Er2V2Cr2Ga5 (Ibam)

The starting structure is that of Sc2Cr4Si5 (Ibam), with Sc replaced by Er, the Cr on one of its sites replaced by V, and Si replaced by Ga.

Method
VASP relaxed the atoms and the lattice in PBE, with PBE PAW potentials (V_pv, Cr_pv, Ga_d, Er_3), a 520 eV cutoff, Gaussian smearing of 0.1 eV and 5×5×5 k-points along the computed cell's own vectors. The spins are collinear and spin–orbit coupling is left out, so no moment has an orbital part. An atom's moment is the part within a sphere round it, so the atoms' moments needn't add up to the cell's. In a test, such moments on V to Ni lay typically 0.2 to 0.4 μB from measured ordered moments. In a test, a search of spin orders like the one below ended with antiparallel spins for three in four known antiferromagnets, and with parallel ones for seven in eight ferromagnets.

Computing times, on virtual CPUs of a shared server
Method | k-points | Work | Runs | Total CPU time
PBE (VASP) | 5×5×5 | 1 cell of 22 atoms, relaxed | 8 | 44 h
A total includes any relaxation, mostly from another method's geometry, and further runs for band edges, spin states, other properties or references, whose cells and meshes can differ.

The 4f electrons of Er are frozen in the core, as in Er³⁺, so no computed moment includes theirs. By Hund's rules the free ion has 9 μB, from spin and orbit together, and a crystal's field can lower that. The PBE formation energy is against the pure elements, each relaxed by the same method, and has no fitted corrections. In a test on known compounds, such values lay typically 0.05 eV per atom from measured enthalpies, and over 0.18 in one case of ten. It doesn't show whether the crystal is stable against other compounds.

Structure
The crystal is orthorhombic (Ibam). Its 22-atom cell in extended XYZ format, in Å:
22
Lattice="0 0 5.1472 8.1672 0 0 -4.0836 8.6406 2.5736" pbc="T T T"
V 1.963 7.565 2.574
V 2.12 1.076 5.147
V 6.047 1.076 2.574
V -1.963 7.565 5.147
Cr 4.084 3.25 3.86
Cr 4.084 3.25 1.287
Cr 0 5.391 3.86
Cr 0 5.391 6.434
Ga 0 0 1.287
Ga 5.807 4.962 5.147
Ga -1.723 3.678 2.574
Ga 1.723 3.678 5.147
Ga 0 0 3.86
Ga 3.424 1.137 2.574
Ga 0.66 7.504 5.147
Ga -0.66 7.504 2.574
Ga 4.743 1.137 5.147
Ga 2.36 4.962 2.574
Er 0.997 2.476 2.574
Er -0.997 2.476 5.147
Er 5.081 6.165 2.574
Er 3.087 6.165 5.147

Spin moments in μB, without the 4f electrons of Er, in the same order of atoms:
PBE: 1.38 1.38 −1.38 −1.38 0.00 0.00 0.00 0.00 0.00 0.01 0.01 −0.01 0.00 0.00 0.00 0.00 0.00 −0.01 0.07 −0.07 −0.07 0.07

Results
Property | Method and value
Net spin moment of the 22-atom cell, without the 4f electrons of Er | PBE gives 0.00 μB
Formation energy | PBE gives −0.175 eV/atom
Volume | PBE gives 16.51 Å³ per atom

In PBE the state given has antiparallel spins that cancel, and no gap or one of under 0.1 eV. Its spins started with sizes of 2.5 μB on V. The crystal was first relaxed from a start with parallel spins, and two other patterns of signs were then tried at that geometry. The lower lay 42 meV per atom of V below the first state, so it was relaxed in its turn and is the one given. The first had parallel spins, with a net moment of 2.80 μB for this cell. An order that wasn't tried may lie lower. The relaxation kept the symmetry of the atoms and their starting spins. Any distortions of under 0.02 Å were then averaged out.